Orthorhombic CaSi4 from first principles

This crystal was derived from CaGa4 (C2/m) by replacing Ga by Si.

VASP relaxed the cell in PBE, with PBE PAW potentials (Si, Ca_sv), a 450 eV cutoff, Gaussian smearing of 0.1 eV.

Computing times, on virtual CPUs of a shared server
Method | k-points | One run
PBE (VASP) | 9×9×7 | 2.7 min on 1 CPU
One run is the wall time to compute the 5-atom cell from scratch, at fixed geometry with those k-points, plus any analysis of its bands, orbitals and charges, which differs between methods.

The cell's proportions changed by 34% as it relaxed. Relaxed with PBE (GPAW) in place of PBE (VASP), this cell has proportions that differ by 11%, so its geometry is uncertain. The density of states is a broadened average over interpolated bands, and can be 20% or more from the value at the Fermi level itself.

The crystal is orthorhombic (Fmmm). Its primitive cell in JSON:
{"lattice_angstrom": [[3.2367, -3.33, -0.0157], [3.2367, 3.33, -0.0157], [-3.2157, 0.0, 4.3609]], "species": ["Ca", "Si", "Si", "Si", "Si"], "fractional": [[0.0, 0.0, 0.0], [0.3579, 0.3579, 0.7159], [0.6421, 0.6421, 0.2841], [0.75, 0.25, 0.5], [0.25, 0.75, 0.5]]}

The machine-learned potential MACE-MPA-0 relaxes the crystal into a higher symmetry, or very nearly so.

Formation energy (eV/atom): PBE gives −0.063
Volume per atom (Å³): PBE gives 18.73
Density of states within 0.4 eV of E_F (states/eV per atom): PBE gives 0.36

It has no band gap in PBE, and the states at the Fermi level are mainly Si p and Si s.